Monoclinic Ag2MgSiSeTe3 from first principles

Ag2MgSiSeTe3 was derived from Ag2CdSiSeTe3 (Cm) by rearranging the Se and Te atoms into a pattern of space group P1, then replacing Cd by Hg, then replacing Hg by Mg.

How was it computed?
The geometry is from PBEsol (VASP, 450 eV cutoff) under symmetry constraints. Values from the hybrid HSE06 (VASP) and the machine-learned potential PET-MAD-S 1.6+D3(BJ) follow a separate relaxation.

Computing times, on virtual CPUs of a shared Intel Xeon server
Method | k-points | One run
PBEsol (VASP) | 5×5×5 | not given
r2SCAN (VASP) | 5×5×5 | not given
TASK (GPAW) | 5×5×5 | 5 min on 4 CPUs
revPBE0 (VASP) | 3×3×3 | not given
HSE06 (VASP) | 3×3×3 | not given
PET-MAD-S 1.6+D3(BJ) | n/a | under 1 s on 1 CPU
One run is the wall time to compute the 8-atom cell from scratch, at fixed geometry with those k-points, plus any analysis of its bands, orbitals and charges, which differs between methods. Semilocal runs correct the energies, forces and stresses of HSE06 (VASP) for a coarse k-mesh, and a single run's time leaves them out.

Spin-orbit coupling is left out of the properties listed below, though the crystal holds Te. The HSE06 k-mesh is coarse, which can put its gap about 0.05 eV off.

Where are the atoms?
The crystal is monoclinic (Cm). Its primitive cell in POSCAR format:
Ag2MgSiSeTe3
1.0
-4.3785 -4.3338 0.0502
4.3787 -4.3339 0.0047
0.0315 4.2943 6.0584
Si Te Ag Mg Se
1 3 2 1 1
Direct
0.4829 0.9883 0.4949
0.1396 0.1089 0.2477
0.6035 0.6451 0.2477
0.8407 0.3462 0.7418
0.7275 0.7585 0.9775
0.2531 0.233 0.9775
0.0089 0.5144 0.5049
0.3786 0.8841 0.7212

What does the calculation predict?
Property | Method and value
Band gap (eV) | PBEsol gives 0.53, HSE06 gives 1.42
Formation energy (eV/atom) | PBEsol gives −0.275, HSE06 gives −0.435, PET-MAD-S 1.6+D3(BJ) gives −0.375
Volume per atom (Å³) | PBEsol gives 28.87, HSE06 gives 29.76, PET-MAD-S 1.6+D3(BJ) gives 29.01
Bulk modulus (GPa) | PBEsol gives 48, PET-MAD-S 1.6+D3(BJ) gives 47

In PBEsol the gap is direct; the valence edge is mainly Te p and Ag d. revPBE0 typically makes a semiconductor's gap 0.6 eV too wide. The hybrid revPBE0 in the program VASP disagrees on the band gap, giving 2.10 eV.

What is known of its stability?
At 0 K, PBEsol finds no imaginary vibration at the zone centre.